Relaxed structures: SnS

Biaxial strain was applied to SnS in the (010) plane. Positive strain is tensile. The atoms and the rest of the lattice relaxed, so that the only stress is the imposed one.

SnS (P21/m), relaxed in HSE06 (VASP):
{"group": "P2_1/m", "cell": {"a": 4.326, "b": 4.015, "c": 6.007, "beta": 107.85}, "sites": [["S", "2e", 0.1522, 0.75, 0.8024], ["Sn", "2e", 0.2768, 0.75, 0.2581]]}

SnS (P21/m), relaxed in PBEsol (GPAW):
{"group": "P2_1/m", "cell": {"a": 4.072, "b": 4.021, "c": 5.913, "beta": 108.14}, "sites": [["S", "2e", 0.1557, 0.75, 0.7949], ["Sn", "2e", 0.3269, 0.75, 0.2572]]}

SnS (P21/m), relaxed in r2SCAN (VASP):
{"group": "P2_1/m", "cell": {"a": 4.377, "b": 4.013, "c": 6.029, "beta": 108.14}, "sites": [["S", "2e", 0.151, 0.75, 0.8027], ["Sn", "2e", 0.2728, 0.75, 0.2594]]}

SnS (P21/m), -1.5% biaxial strain in the (010) plane, relaxed in HSE06 (VASP):
{"group": "P2_1/m", "cell": {"a": 4.273, "b": 4.044, "c": 5.908, "beta": 107.81}, "sites": [["S", "2e", 0.151, 0.75, 0.7985], ["Sn", "2e", 0.2806, 0.75, 0.2613]]}

SnS (P21/m), -1.5% biaxial strain in the (010) plane, relaxed in PBEsol (GPAW):
{"group": "P2_1/m", "cell": {"a": 4.009, "b": 4.063, "c": 5.825, "beta": 108.19}, "sites": [["S", "2e", 0.153, 0.75, 0.7911], ["Sn", "2e", 0.337, 0.75, 0.2586]]}

SnS (P21/m), -1.5% biaxial strain in the (010) plane, relaxed in r2SCAN (VASP):
{"group": "P2_1/m", "cell": {"a": 4.312, "b": 4.044, "c": 5.938, "beta": 108.15}, "sites": [["S", "2e", 0.1506, 0.75, 0.7995], ["Sn", "2e", 0.2779, 0.75, 0.2621]]}

SnS (P21/m), +1.5% biaxial strain in the (010) plane, relaxed in HSE06 (VASP):
{"group": "P2_1/m", "cell": {"a": 4.403, "b": 3.985, "c": 6.088, "beta": 107.81}, "sites": [["S", "2e", 0.1519, 0.75, 0.8052], ["Sn", "2e", 0.2703, 0.75, 0.2555]]}

SnS (P21/m), +1.5% biaxial strain in the (010) plane, relaxed in PBEsol (GPAW):
{"group": "P2_1/m", "cell": {"a": 4.131, "b": 3.985, "c": 6.003, "beta": 108.19}, "sites": [["S", "2e", 0.1572, 0.75, 0.7987], ["Sn", "2e", 0.3194, 0.75, 0.2554]]}

SnS (P21/m), +1.5% biaxial strain in the (010) plane, relaxed in r2SCAN (VASP):
{"group": "P2_1/m", "cell": {"a": 4.444, "b": 3.985, "c": 6.119, "beta": 108.15}, "sites": [["S", "2e", 0.1509, 0.75, 0.8056], ["Sn", "2e", 0.268, 0.75, 0.2563]]}

SnS (P21/m), +3% biaxial strain in the (010) plane, relaxed in HSE06 (VASP):
{"group": "P2_1/m", "cell": {"a": 4.468, "b": 3.96, "c": 6.178, "beta": 107.81}, "sites": [["S", "2e", 0.1518, 0.75, 0.8084], ["Sn", "2e", 0.2653, 0.75, 0.2523]]}

SnS (P21/m), +3% biaxial strain in the (010) plane, relaxed in PBEsol (GPAW):
{"group": "P2_1/m", "cell": {"a": 4.192, "b": 3.953, "c": 6.091, "beta": 108.19}, "sites": [["S", "2e", 0.1586, 0.75, 0.8026], ["Sn", "2e", 0.31, 0.75, 0.2537]]}

SnS (P21/m), +3% biaxial strain in the (010) plane, relaxed in r2SCAN (VASP):
{"group": "P2_1/m", "cell": {"a": 4.509, "b": 3.959, "c": 6.21, "beta": 108.15}, "sites": [["S", "2e", 0.1509, 0.75, 0.8085], ["Sn", "2e", 0.2631, 0.75, 0.2529]]}

SnS (P21/m), +3% biaxial strain in the (010) plane, other dimensions held, relaxed in HSE06 (VASP):
{"group": "P2_1/m", "cell": {"a": 4.468, "b": 4.014, "c": 6.178, "beta": 107.81}, "sites": [["S", "2e", 0.1492, 0.75, 0.8079], ["Sn", "2e", 0.2643, 0.75, 0.2509]]}

SnS (P21/m), +3% biaxial strain in the (010) plane, other dimensions held, relaxed in PBEsol (GPAW):
{"group": "P2_1/m", "cell": {"a": 4.192, "b": 4.021, "c": 6.091, "beta": 108.19}, "sites": [["S", "2e", 0.1565, 0.75, 0.8021], ["Sn", "2e", 0.3068, 0.75, 0.2526]]}

SnS (P21/m), +3% biaxial strain in the (010) plane, other dimensions held, relaxed in r2SCAN (VASP):
{"group": "P2_1/m", "cell": {"a": 4.509, "b": 4.012, "c": 6.21, "beta": 108.15}, "sites": [["S", "2e", 0.1483, 0.75, 0.8084], ["Sn", "2e", 0.2631, 0.75, 0.2519]]}
